Trigonal LaYCu2S4 from first principles

This crystal was derived from LaYCu2O4 (P-3m1) by replacing O by S.

We optimised the atoms and lattice with plane-wave r2SCAN in our DFT code, keeping the symmetry. We then ran the hybrid HSE06 (VASP) and the hybrid r2SCANh (VASP) on the result. For comparison we relaxed it with PBEsol (our DFT code).

Computing times, on virtual CPUs of a shared AMD EPYC server
Method | k-points | One run
r2SCAN (our DFT code) | 7×7×2 | 34 s on 1 CPU
PBEsol (our DFT code) | 7×7×2 | 55 s on 1 CPU
r2SCANh (VASP) | 4×4×1 | not given
HSE06 (VASP) | 4×4×1 | not given
One run is the wall time to compute the 8-atom cell from scratch, at fixed geometry with those k-points, plus any analysis of its bands, orbitals and charges, which differs between methods.

The formation energy's elemental references include the S8 molecule. r2SCANh is a global hybrid on r2SCAN.

data_LaYCu2S4
_symmetry_space_group_name_H-M 'P-3m1'
_symmetry_Int_Tables_number 164
_cell_length_a 4.252
_cell_length_b 4.252
_cell_length_c 14.067
_cell_angle_alpha 90
_cell_angle_beta 90
_cell_angle_gamma 120
loop_
_atom_site_label
_atom_site_fract_x
_atom_site_fract_y
_atom_site_fract_z
S1 0.3333 0.6667 0.1056
S2 0.3333 0.6667 0.406
Cu1 0.3333 0.6667 0.2556
Y1 0 0 0.5
La1 0 0 0

La has 6 S at 2.87 Å; Y has 6 S at 2.79 Å.

At 0 K, r2SCAN finds a vibration that is very soft or unstable.

Property | r2SCAN | HSE06 | PBEsol | r2SCANh
Band gap (eV) | 2.14 | 3.02 | 1.79 | 2.87
Formation energy (eV/atom) | −1.534 | n/a | −1.288 | n/a
Volume per atom (Å³) | 27.54 | n/a | 26.79 | n/a
Harmonic-mean electron mass (m_e) | 0.809 | n/a | 0.793 | n/a
Harmonic-mean hole mass (m_e) | 0.76 | n/a | 0.69 | n/a
Mean electronic permittivity | 5.10 | n/a | 5.74 | n/a

In r2SCAN the gap is indirect; the valence edge is mainly S p and Cu d; the conduction edge is mainly La d and Y d.